Computed properties of CoIr4Fe3 (I4/mmm)

CoIr4Fe3 was modelled from CoPt4Cu3 (I4/mmm) by replacing Cu by Fe, then replacing Pt by Ir.

PBEsol: plane-wave DFT (our DFT code), gave the structure
MACE-MPA-0: machine-learned potential, relaxed for itself

Computing times, on virtual CPUs of a shared AMD EPYC server
Method | k-points | One run
PBEsol (our DFT code) | 9×9×2 | 2.4 min on 1 CPU
v2-sregTM (VASP) | 9×9×2 | not given
MACE-MPA-0 | n/a | under 1 s on 1 CPU
PBEsol+DMFT (w2dynamics) | 10×10×10 | not given
One run is the wall time to compute the 16-atom cell from scratch, at fixed geometry with those k-points, plus any analysis of its bands, orbitals and charges, which differs between methods. DMFT's k-points and times are for primitive cells, which can have fewer atoms, and one run covers its bands and all the iterations of its loop.

Bulk CoIr4Fe3 was computed with one antiparallel order, which can lower its symmetry. At its relaxed geometry under PBEsol, the parallel order ends within 15 meV per magnetic atom, so the true order is left open.

The crystal is tetragonal (I4/mmm). Its 16-atom cell in extended XYZ format, in Å:
16
Lattice="0 -3.7286 0 -3.7286 0 0 0 0 -14.2273" pbc="T T T"
Co 0 0 0
Co -1.864 -1.864 -7.114
Fe -1.864 -1.864 0
Fe -1.864 -1.864 -3.561
Fe 0 0 -3.553
Fe 0 0 -7.114
Fe 0 0 -10.674
Fe -1.864 -1.864 -10.667
Ir -1.864 0 -5.336
Ir 0 -1.864 -1.777
Ir 0 -1.864 -5.336
Ir -1.864 0 -1.777
Ir 0 -1.864 -12.45
Ir -1.864 0 -8.891
Ir -1.864 0 -12.45
Ir 0 -1.864 -8.891

At 0 K, MACE-MPA-0 finds no imaginary vibration in a supercell of 64 atoms.

Method | Formation energy (eV/atom) | Spin moment per atom (μB) | Volume per atom (Å³) | Bulk modulus (GPa)
PBEsol | −0.024 | 0.78 | 12.36 | n/a
MACE-MPA-0 | −0.014 | n/a | 13.21 | 221

It has no band gap in PBEsol, and the states at the Fermi level are mainly Fe d and Ir d. r2SCAN in the program VASP has no result, as it relaxes the crystal to another structure. The hybrid HSE12s in our DFT code has no result, as its electronic state failed the program's own checks. Dynamical mean-field theory (PBEsol+DMFT in w2dynamics; U = 7.3 eV and J = 0.88 eV on Co d; U = 6.6 eV and J = 0.82 eV on Fe d) describes the paramagnet at 600 K. Such results depend on U and J. The paramagnet is a metal whose quasiparticles are damped, so its mass enhancement is rough. It has a mass enhancement of 2.0 and unscreened d moments of up to 1.4 μB.